Relaxed structures: MgHgS2

One point defect at a time was put into MgHgS2: Mg vacancy; S vacancy (site 2 of 2). The perfect cell has 32 atoms. Its lattice was held, and the atoms relaxed.

A neutral Mg vacancy in MgHgS2 (Pmc21), 32-atom cell, spin-polarized, relaxed in r2SCAN (VASP):
31
Lattice="0 7.0537 6.6887 0 -7.0537 6.6887 8.2311 0 6.6887" pbc="T T T"
S 0 1.091 2.323
Mg 0 -1.149 3.329
S 0 -1.095 5.798
S 4.09 -1.112 5.813
S 0 6.078 5.787
S 2.056 2.334 5.922
Hg 2.04 -2.422 6.707
Mg 0 1.202 6.658
Mg 4.093 1.181 6.712
Hg 1.972 4.813 6.693
S 0 1.129 9.105
S 4.125 -5.948 9.168
S 4.106 1.106 9.168
S 2.053 -2.289 9.293
S 6.181 -2.298 9.277
S 2.05 4.756 9.277
Hg 1.958 -4.79 10.026
Mg 0 -1.154 10.018
Mg 4.122 -1.192 10.037
Hg 6.273 2.264 10.026
Mg 4.109 5.861 10.037
Hg 6.197 -4.743 10.155
Hg 2.034 2.31 10.155
S 4.141 -1.112 12.502
S 6.175 2.334 12.611
S 6.182 -4.819 12.655
S 2.049 2.234 12.655
Hg 6.191 -2.422 13.396
Mg 4.138 1.181 13.401
Hg 6.26 4.813 13.381
S 6.178 -2.289 15.982

A neutral Mg vacancy in MgHgS2 (Pmc21), 32-atom cell, spin-polarized, relaxed in PBEsol (VASP) (doubtful):
31
Lattice="0 7.0073 6.6516 0 -7.0073 6.6516 8.2142 0 6.6516" pbc="T T T"
S 0 1.094 2.289
Mg 0 -1.145 3.306
S 0 -1.114 5.783
S 4.084 -1.117 5.795
S 0 6.102 5.811
S 2.055 2.327 5.876
Mg 0 1.193 6.636
Hg 1.95 4.785 6.625
Hg 2.045 -2.426 6.655
Mg 4.12 1.202 6.656
S 4.116 -5.883 9.124
S 0 1.136 9.085
S 4.098 1.125 9.124
S 2.044 -2.291 9.226
S 6.167 -2.299 9.2
S 2.047 4.709 9.2
Hg 1.948 -4.768 9.968
Mg 0 -1.153 10.007
Mg 4.114 -1.188 9.974
Hg 6.266 2.24 9.968
Mg 4.1 5.819 9.974
Hg 6.175 -4.703 10.124
Hg 2.039 2.305 10.124
S 4.13 -1.117 12.447
S 6.16 2.327 12.528
S 6.252 -4.812 12.601
S 1.962 2.196 12.601
Hg 6.169 -2.426 13.306
Mg 4.094 1.202 13.308
Hg 6.264 4.785 13.276
S 6.17 -2.291 15.878

A neutral S vacancy (site 2 of 2) in MgHgS2 (Pmc21), 32-atom cell, relaxed in r2SCAN (VASP):
31
Lattice="0 7.0537 6.6887 0 -7.0537 6.6887 8.2311 0 6.6887" pbc="T T T"
S 0.164 1.192 2.573
Mg 0.049 -1.177 3.228
Hg 2.058 2.433 4.117
S 0.077 -1.093 5.709
S 4.038 -1.093 5.709
S 0.083 5.937 5.835
Hg 2.058 4.02 6.377
Mg 4.399 1.069 6.697
Mg 0.076 -5.891 6.774
Hg 2.058 -2.334 6.897
S 2.058 4.731 8.977
S 0.024 1.138 9.085
S 4.091 1.138 9.085
S 3.952 -5.862 9.262
S 6.163 -2.239 9.253
S 2.058 -2.256 9.377
Mg 4.066 5.877 9.917
Hg 6.128 -4.734 9.956
Hg 6.219 2.32 9.956
Mg 4.118 -1.125 10.072
Hg 2.058 2.476 10.104
S 4.032 -1.117 12.524
S 6.288 -4.739 12.597
S 2.058 2.321 12.616
S 6.059 2.314 12.597
Hg 6.152 -2.24 13.336
Hg 6.195 4.814 13.336
Mg 7.948 1.069 13.386
Mg 4.039 1.163 13.462
S 6.184 -2.239 15.942
Mg 8.228 -1.125 16.761

A neutral S vacancy (site 2 of 2) in MgHgS2 (Pmc21), 32-atom cell, relaxed in PBEsol (VASP):
31
Lattice="0 7.0073 6.6516 0 -7.0073 6.6516 8.2142 0 6.6516" pbc="T T T"
S 0.165 1.195 2.595
Mg 0.052 -1.189 3.211
Hg 2.054 2.416 4.086
S 0.083 -1.086 5.697
S 4.024 -1.086 5.697
S 0.091 5.87 5.821
Hg 2.054 4.021 6.343
Mg 4.303 1.141 6.609
Mg 0.067 -5.852 6.752
Hg 2.054 -2.318 6.847
S 2.054 4.668 8.918
S 0.026 1.138 9.029
S 4.081 1.138 9.029
S 3.942 -5.812 9.247
S 6.15 -2.245 9.189
S 2.054 -2.273 9.326
Hg 6.132 -4.716 9.911
Hg 6.189 2.292 9.911
Mg 4.055 5.819 9.862
Mg 4.112 -1.13 10.014
Hg 2.054 2.414 10.042
S 6.271 -4.691 12.516
S 4.016 -1.138 12.473
S 2.054 2.309 12.546
S 6.05 2.316 12.516
Hg 6.162 -2.208 13.261
Mg 8.018 1.141 13.26
Hg 6.159 4.799 13.261
Mg 4.04 1.156 13.404
S 6.171 -2.245 15.841
Mg 8.209 -1.13 16.665
